Relaxed structures: SnC

In SnC, one C atom in 16 was replaced by B, N or Ge. All runs used one cell of 32 atoms, in which the atoms and the lattice relaxed.

B substituting for C in SnC (F-43m), 1 in 16, relaxed in PBEsol (Quantum ESPRESSO):
{"group": "I-43m", "cell": {"a": 10.093}, "sites": [["B", "2a", 0, 0, 0], ["C", "6b", 0, 0, 0.5], ["C", "24g", 0.0006, 0.2515, 0.2515], ["Sn", "8c", 0.1261, 0.1261, 0.1261], ["Sn", "24g", 0.1243, 0.1243, 0.6256]]}

N substituting for C in SnC (F-43m), 1 in 16, spin-polarized, relaxed in PBEsol (Quantum ESPRESSO):
{"group": "I-43m", "cell": {"a": 10.069}, "sites": [["C", "6b", 0, 0, 0.5], ["C", "24g", 0.0005, 0.2496, 0.7504], ["N", "2a", 0, 0, 0], ["Sn", "8c", 0.1263, 0.1263, 0.1263], ["Sn", "24g", 0.1248, 0.3749, 0.3749]]}

Ge substituting for C in SnC (F-43m), 1 in 16, relaxed in PBEsol (Quantum ESPRESSO):
{"group": "I-43m", "cell": {"a": 10.193}, "sites": [["C", "6b", 0, 0, 0.5], ["C", "24g", 0.0003, 0.255, 0.255], ["Ge", "2a", 0, 0, 0], ["Sn", "8c", 0.1399, 0.1399, 0.1399], ["Sn", "24g", 0.1222, 0.1222, 0.6252]]}
